Monoclinic TiMo2NiGe8 from first principles

The starting structure is that of MoGe2 (Pnma), with 1/4 of the Mo replaced by Ti and 1/4 of the Mo replaced by Ni in one ordered arrangement.

Structure relaxed by PBE in the program VASP. Relaxed separately: the machine-learned potential SevenNet-l3i5.

Computing times, on virtual CPUs of a shared server
Method | k-points | One run
PBE (VASP) | 5×9×4 | 3.3 min on 6 CPUs
SCAN (VASP) | 5×9×4 | 7 min on 16 CPUs
SevenNet-l3i5 | n/a | 1.1 s on 1 CPU
One run is the wall time to compute the 12-atom cell from scratch, at fixed geometry with those k-points, plus any analysis of its bands, orbitals and charges, which differs between methods.

The density of states is a broadened average over interpolated bands, and can be 20% or more from the value at the Fermi level itself. The properties listed below are for a state with no moment on Ni. The k-mesh alone can make changes of about 3% in the density of states, so its trend here is hardly resolved.

The crystal is monoclinic (Pm). Its primitive cell in fractional coordinates:
a, b, c = 6.589, 3.501, 8.495 Å; α, β, γ = 90°, 85.29°, 90°
Ti 0.7657 0.5 0.1602
Ni 0.3167 0 0.8593
Ge 0.9261 0 0.3563
Ge 0.9958 0.5 0.6024
Ge 0.4516 0 0.1512
Ge 0.5762 0.5 0.8865
Ge 0.6083 0.5 0.4532
Ge 0.3374 0 0.5691
Ge 0.1618 0.5 0.0301
Ge 0.91 0 0.9268
Mo 0.7098 0 0.6671
Mo 0.2407 0.5 0.3378

Formation energy (eV/atom): PBE gives −0.142, SevenNet-l3i5 gives −0.182
Volume per atom (Å³): PBE gives 16.28, SevenNet-l3i5 gives 16.39
Bulk modulus (GPa): SevenNet-l3i5 gives 115
Density of states within 0.4 eV of E_F (states/eV per atom): PBE gives 0.37

It has no band gap in PBE.

At 0 K, SevenNet-l3i5 finds it unstable, with imaginary vibration in a supercell of 24 atoms (down to 53i cm⁻¹).